Relaxed structures: ZrTiO4

Biaxial strain was applied to ZrTiO4 in the (001) plane. Positive strain is tensile. The atoms and the rest of the lattice relaxed, so that the only stress is the imposed one.

ZrTiO4 (I-4m2), relaxed in LDA (VASP):
{"group": "I-4m2", "cell": {"a": 3.86, "c": 10.074}, "sites": [["O", "4e", 0, 0, 0.2144], ["O", "4f", 0, 0.5, 0.5564], ["Ti", "2d", 0, 0.5, 0.75], ["Zr", "2a", 0, 0, 0]]}

ZrTiO4 (I-4m2), relaxed in PBEsol+D3(BJ)-ATM (our DFT code):
{"group": "I-4m2", "cell": {"a": 3.875, "c": 10.068}, "sites": [["O", "4e", 0, 0, 0.2148], ["O", "4f", 0, 0.5, 0.5557], ["Ti", "2d", 0, 0.5, 0.75], ["Zr", "2a", 0, 0, 0]]}

ZrTiO4 (I-4m2), relaxed in PBE (CP2K):
{"group": "I-4m2", "cell": {"a": 3.92, "c": 10.319}, "sites": [["O", "4e", 0, 0, 0.2129], ["O", "4f", 0, 0.5, 0.5573], ["Ti", "2d", 0, 0.5, 0.75], ["Zr", "2a", 0, 0, 0]]}

ZrTiO4 (I-4m2), -1% biaxial strain in the (001) plane, relaxed in LDA (VASP):
{"group": "I-4m2", "cell": {"a": 3.822, "c": 10.218}, "sites": [["O", "4e", 0, 0, 0.2126], ["O", "4f", 0, 0.5, 0.5583], ["Ti", "2d", 0, 0.5, 0.75], ["Zr", "2a", 0, 0, 0]]}

ZrTiO4 (I-4m2), -1% biaxial strain in the (001) plane, relaxed in PBEsol+D3(BJ)-ATM (our DFT code):
{"group": "I-4m2", "cell": {"a": 3.836, "c": 10.212}, "sites": [["O", "4e", 0, 0, 0.2131], ["O", "4f", 0, 0.5, 0.5576], ["Ti", "2d", 0, 0.5, 0.75], ["Zr", "2a", 0, 0, 0]]}

ZrTiO4 (I-4m2), -1% biaxial strain in the (001) plane, relaxed in r2SCAN (our DFT code):
{"group": "I-4m2", "cell": {"a": 3.857, "c": 10.309}, "sites": [["O", "4e", 0, 0, 0.2125], ["O", "4f", 0, 0.5, 0.5582], ["Ti", "2d", 0, 0.5, 0.75], ["Zr", "2a", 0, 0, 0]]}

ZrTiO4 (I-4m2), -1% biaxial strain in the (001) plane, relaxed in PBE (CP2K):
{"group": "I-4m2", "cell": {"a": 3.881, "c": 10.461}, "sites": [["O", "4e", 0, 0, 0.2114], ["O", "4f", 0, 0.5, 0.5589], ["Ti", "2d", 0, 0.5, 0.75], ["Zr", "2a", 0, 0, 0]]}

ZrTiO4 (I-4m2), +1% biaxial strain in the (001) plane, relaxed in LDA (VASP):
{"group": "I-4m2", "cell": {"a": 3.899, "c": 9.94}, "sites": [["O", "4e", 0, 0, 0.216], ["O", "4f", 0, 0.5, 0.5546], ["Ti", "2d", 0, 0.5, 0.75], ["Zr", "2a", 0, 0, 0]]}

ZrTiO4 (I-4m2), +1% biaxial strain in the (001) plane, relaxed in PBEsol+D3(BJ)-ATM (our DFT code):
{"group": "I-4m2", "cell": {"a": 3.913, "c": 9.933}, "sites": [["O", "4e", 0, 0, 0.2165], ["O", "4f", 0, 0.5, 0.5539], ["Ti", "2d", 0, 0.5, 0.75], ["Zr", "2a", 0, 0, 0]]}

ZrTiO4 (I-4m2), +1% biaxial strain in the (001) plane, relaxed in r2SCAN (our DFT code):
{"group": "I-4m2", "cell": {"a": 3.935, "c": 10.042}, "sites": [["O", "4e", 0, 0, 0.2155], ["O", "4f", 0, 0.5, 0.5549], ["Ti", "2d", 0, 0.5, 0.75], ["Zr", "2a", 0, 0, 0]]}

ZrTiO4 (I-4m2), +1% biaxial strain in the (001) plane, relaxed in PBE (CP2K):
{"group": "I-4m2", "cell": {"a": 3.959, "c": 10.184}, "sites": [["O", "4e", 0, 0, 0.2143], ["O", "4f", 0, 0.5, 0.5556], ["Ti", "2d", 0, 0.5, 0.75], ["Zr", "2a", 0, 0, 0]]}

ZrTiO4 (I-4m2), +2% biaxial strain in the (001) plane, relaxed in LDA (VASP):
{"group": "I-4m2", "cell": {"a": 3.938, "c": 9.815}, "sites": [["O", "4e", 0, 0, 0.2175], ["O", "4f", 0, 0.5, 0.5528], ["Ti", "2d", 0, 0.5, 0.75], ["Zr", "2a", 0, 0, 0]]}

ZrTiO4 (I-4m2), +2% biaxial strain in the (001) plane, relaxed in PBEsol+D3(BJ)-ATM (our DFT code):
{"group": "I-4m2", "cell": {"a": 3.952, "c": 9.809}, "sites": [["O", "4e", 0, 0, 0.2179], ["O", "4f", 0, 0.5, 0.5521], ["Ti", "2d", 0, 0.5, 0.75], ["Zr", "2a", 0, 0, 0]]}

ZrTiO4 (I-4m2), +2% biaxial strain in the (001) plane, relaxed in r2SCAN (our DFT code):
{"group": "I-4m2", "cell": {"a": 3.973, "c": 9.924}, "sites": [["O", "4e", 0, 0, 0.2167], ["O", "4f", 0, 0.5, 0.5534], ["Ti", "2d", 0, 0.5, 0.75], ["Zr", "2a", 0, 0, 0]]}

ZrTiO4 (I-4m2), +2% biaxial strain in the (001) plane, relaxed in PBE (CP2K):
{"group": "I-4m2", "cell": {"a": 3.999, "c": 10.061}, "sites": [["O", "4e", 0, 0, 0.2155], ["O", "4f", 0, 0.5, 0.5541], ["Ti", "2d", 0, 0.5, 0.75], ["Zr", "2a", 0, 0, 0]]}

ZrTiO4 (I-4m2), +2% biaxial strain in the (001) plane, other dimensions held, relaxed in LDA (VASP):
{"group": "I-4m2", "cell": {"a": 3.938, "c": 10.074}, "sites": [["O", "4e", 0, 0, 0.2141], ["O", "4f", 0, 0.5, 0.5557], ["Ti", "2d", 0, 0.5, 0.75], ["Zr", "2a", 0, 0, 0]]}

ZrTiO4 (I-4m2), +2% biaxial strain in the (001) plane, other dimensions held, relaxed in PBEsol+D3(BJ)-ATM (our DFT code):
{"group": "I-4m2", "cell": {"a": 3.952, "c": 10.068}, "sites": [["O", "4e", 0, 0, 0.2145], ["O", "4f", 0, 0.5, 0.555], ["Ti", "2d", 0, 0.5, 0.75], ["Zr", "2a", 0, 0, 0]]}

ZrTiO4 (I-4m2), +2% biaxial strain in the (001) plane, other dimensions held, relaxed in r2SCAN (our DFT code):
{"group": "I-4m2", "cell": {"a": 3.973, "c": 10.17}, "sites": [["O", "4e", 0, 0, 0.2136], ["O", "4f", 0, 0.5, 0.5559], ["Ti", "2d", 0, 0.5, 0.75], ["Zr", "2a", 0, 0, 0]]}

ZrTiO4 (I-4m2), +2% biaxial strain in the (001) plane, other dimensions held, relaxed in PBE (CP2K):
{"group": "I-4m2", "cell": {"a": 3.999, "c": 10.316}, "sites": [["O", "4e", 0, 0, 0.2124], ["O", "4f", 0, 0.5, 0.5567], ["Ti", "2d", 0, 0.5, 0.75], ["Zr", "2a", 0, 0, 0]]}
